Monoclinic LuNbS2O2 from first principles

LuNbS2O2 was built from LuNbO4 (C2/c) by replacing 50% of the O by S in an ordered pattern.

How was it computed?
The geometry is from r2SCAN (our DFT code, 500 eV cutoff) under symmetry constraints. Single-point runs followed with the hybrid HSE06 (our DFT code). Values from PBEsol (our DFT code) follow a separate relaxation.

Computing times, on virtual CPUs of a shared AMD EPYC server
Method | k-points | One run
r2SCAN (our DFT code) | 6×6×7 | 2.9 min on 1 CPU
PBEsol (our DFT code) | 6×6×7 | 1.9 min on 1 CPU
SCAN+rVV10 (VASP) | 6×6×7 | not given
r2SCAN+D3(BJ) (our DFT code) | 6×6×7 | 81 s on 1 CPU
HSE06 (our DFT code) | 3×3×4 | 56 s on 2 CPUs
DD-RSH-CAM (our DFT code) | 3×3×4 | 61 s on 2 CPUs
One run is the wall time to compute the 12-atom cell from scratch, at fixed geometry with those k-points, plus any analysis of its bands, orbitals and charges, which differs between methods. One run of DD-RSH-CAM (our DFT code) leaves out the run for its permittivity.

An atom moved by 0.9 Å as the cell relaxed, so its bonds may not be those that it was built with. The formation energy's elemental references include the S8 molecule.

Where are the atoms?
The crystal is monoclinic, C2 (No. 5), with a = 7.978 Å, b = 12.521 Å, c = 5.401 Å, β = 131.4°. Its sites are S 4c (0.365, 0.7939, 0.110), 4c (0.305, 0.4729, 0.592); O 4c (0.357, 0.1961, 0.586), 4c (0.327, 0.0508, 0.034); Nb 2b (0, 0.6084, 1/2), 2a (0, 0.4426, 0); Lu 2b (0, 0.1193, 1/2), 2a (0, 0.8023, 0).

What is known of its stability?
At 0 K, r2SCAN finds it unstable, with imaginary vibration at the zone centre (down to 53i cm⁻¹).

What does the calculation predict?
Property | r2SCAN | HSE06 | PBEsol
Band gap (eV) | 1.02 | 1.57 | 0.67
Formation energy (eV/atom) | −2.320 | n/a | −2.118
Volume per atom (Å³) | 16.86 | n/a | 16.42
Harmonic-mean electron mass (m_e) | n/a | n/a | 0.819
Harmonic-mean hole mass (m_e) | 0.78 | n/a | 0.65

In r2SCAN the valence edge is mainly S p; the conduction edge is mainly Nb d.